Relaxed structures: Na2GeTeO6

In Na2GeTeO6, a fraction x of the Na atoms was replaced by Li. Every composition used one cell of 10 atoms with 2 of these sites, and the atoms and the lattice relaxed.

Na2GeTeO6 (R3), relaxed in PBEsol (VASP):
{"group": "R3", "cell": {"a": 5.135, "c": 16.0}, "sites": [["Ge", "3a", 0, 0, 0.6618], ["Na", "3a", 0, 0, 0.1396], ["Na", "3a", 0, 0, 0.859], ["O", "9b", 0.0035, 0.6156, 0.9317], ["O", "9b", 0.0577, 0.3451, 0.4022], ["Te", "3a", 0, 0, 0.3378]]}

Li2GeTeO6 (R3), relaxed in PBEsol (VASP):
{"group": "R3", "cell": {"a": 5.029, "c": 14.339}, "sites": [["Ge", "3a", 0, 0, 0.3405], ["Li", "3a", 0, 0, 0.1344], ["Li", "3a", 0, 0, 0.8693], ["O", "9b", 0.0161, 0.3757, 0.924], ["O", "9b", 0.039, 0.6991, 0.408], ["Te", "3a", 0, 0, 0.6598]]}
